Relaxed structures: Co2ZrSi2

One point defect at a time was put into Co2ZrSi2: Zr vacancy; Si-on-Zr antisite. The perfect cell has 25 atoms. Its lattice was held, and the atoms relaxed.

A neutral Zr vacancy in Co2ZrSi2 (I4/mmm), 25-atom cell, relaxed in PBEsol (Quantum ESPRESSO):
{"group": "I4/m", "cell": {"a": 8.278, "c": 9.587}, "sites": [["Co", "4d", 0, 0.5, 0.25], ["Co", "16i", 0.1014, 0.2027, 0.2547], ["Si", "4e", 0, 0, 0.3773], ["Si", "16i", 0.0966, 0.7069, 0.1227], ["Zr", "8h", 0.0986, 0.6986, 0.5]]}

A neutral Si-on-Zr antisite in Co2ZrSi2 (I4/mmm), 25-atom cell, spin-polarized, relaxed in PBEsol (Quantum ESPRESSO):
{"group": "I4", "cell": {"a": 8.278, "c": 9.587}, "sites": [["Co", "4b", 0, 0.5, 0.249], ["Co", "8c", 0.1004, 0.2015, 0.2471], ["Co", "8c", 0.1023, 0.2014, 0.7445], ["Si", "2a", 0, 0, 0.0959], ["Si", "2a", 0, 0, 0.3791], ["Si", "2a", 0, 0, 0.6206], ["Si", "8c", 0.0958, 0.7059, 0.8755], ["Si", "8c", 0.0998, 0.6968, 0.1182], ["Zr", "8c", 0.1019, 0.7008, 0.4939]]}
